Computed properties of ZrNb3WC5 (R3m)

ZrNb3WC5 was modelled from HfNb3WC5 (R3m; itself made from NbC by substitution) by replacing Hf by Zr.

The geometry is from PBEsol (VASP, 520 eV cutoff) under symmetry constraints. Values from the machine-learned potential PET-MAD-S 1.6 follow a separate relaxation.

Computing times, on virtual CPUs of a shared server
Method | k-points | One run
PBEsol (VASP) | 12×12×12 | 2.7 min on 8 CPUs
r2SCAN (VASP) | 12×12×12 | 5.7 min on 8 CPUs
PET-MAD-S 1.6 | n/a | under 1 s on 1 CPU
One run is the wall time to compute the 10-atom cell from scratch, at fixed geometry with those k-points, plus any analysis of its bands, orbitals and charges, which differs between methods.

The density of states is a broadened average over interpolated bands, and can be 20% or more from the value at the Fermi level itself. The formation energy's elemental references include diamond-cubic C.

The crystal is trigonal (R3m). Its primitive cell in fractional coordinates:
a, b, c = 3.161, 3.161, 13.011 Å; α, β, γ = 90°, 96.98°, 120°
C 0.6039 0.302 0.9059
C 0.805 0.9025 0.7075
C 0.9935 0.4967 0.4902
C 0.1944 0.0972 0.2915
C 0.403 0.7015 0.1045
Nb 0.0022 0.0011 0.0033
Nb 0.204 0.602 0.8061
Nb 0.5945 0.7972 0.3917
Zr 0.3996 0.1998 0.5994
W 0.7998 0.3999 0.1997

At 0 K, PET-MAD-S 1.6 finds it unstable, with imaginary vibration in a supercell of 40 atoms (down to 114i cm⁻¹).

Method | Formation energy (eV/atom) | Volume per atom (Å³) | Bulk modulus (GPa) | Density of states at E_F (states/eV per atom)
PBEsol | −0.550 | 11.14 | n/a | 0.32
PET-MAD-S 1.6 | −0.597 | 11.41 | 280 | n/a

It has no band gap in PBEsol, and the states at the Fermi level are mainly Nb d and C p.